CoC4N2H4Br2 (Cmmm)

This crystal was built from CoC4N2H4Cl2 (Cmmm) by replacing Cl by Br.

How was it computed?
Our DFT code relaxed the cell in rVV10, with our DFT code's soft PAW datasets, plane waves to 420 eV, Gaussian smearing of 0.1 eV. That geometry also served for the hybrid HSE06 (our DFT code).

Computing times, on virtual CPUs of a shared AMD EPYC server
Method | k-points | One run
rVV10 (our DFT code) | 5×5×9 | 49 s on 1 CPU
r2SCAN+rVV10 (VASP) | 5×5×9 | not given
HISS (our DFT code) | 3×3×5 | 71 s on 2 CPUs
HSE06 (our DFT code) | 5×5×9 | 70 s on 6 CPUs
HSE06 (VASP) | 3×3×5 | not given
One run is the wall time to compute the 13-atom cell from scratch, at fixed geometry with those k-points, plus any analysis of its bands, orbitals and charges, which differs between methods.

The formation energy's elemental references include the Br2 molecule and diamond-cubic C. Bulk CoC4N2H4Br2 was computed with parallel spins. At its relaxed geometry under rVV10, the lower of two antiparallel starts ends within 15 meV per magnetic atom, so the true order is left open. The geometry comes from the rVV10 functional, which tends to make lattice constants too large, by up to about 3%.

Where are the atoms?
The crystal is orthorhombic (Cmmm). Its primitive cell in POSCAR format:
CoC4N2H4Br2
1.0
3.3594 -6.1987 0
3.3594 6.1987 0
0 0 3.7774
H C N Br Co
4 4 2 2 1
Direct
0.8519 0.5154 0
0.1481 0.4846 0
0.5154 0.8519 0
0.4846 0.1481 0
0.6958 0.5106 0
0.3042 0.4894 0
0.5106 0.6958 0
0.4894 0.3042 0
0.2892 0.2892 0
0.7108 0.7108 0
0.8568 0.1432 0.5
0.1432 0.8568 0.5
0 0 0

What is known of its stability?
At 0 K, rVV10 finds it unstable, with imaginary vibration at the zone centre (down to 58i cm⁻¹).

What does the calculation predict?
Method | Band gap (eV) | Formation energy (eV/atom) | Spin moment per atom (μB) | Volume per atom (Å³)
rVV10 | 0.21 | −0.223 | 0.08 | 12.10
HSE06 | 1.86 | n/a | 0.08 | n/a

The rVV10 gap is so narrow that the bands may be crossed or inverted. The hybrid HISS in our DFT code disagrees on the band gap, giving 2.36 eV. PBEsol+DMFT in the program w2dynamics has no result, as its moments came out too far above those with which the cell was relaxed.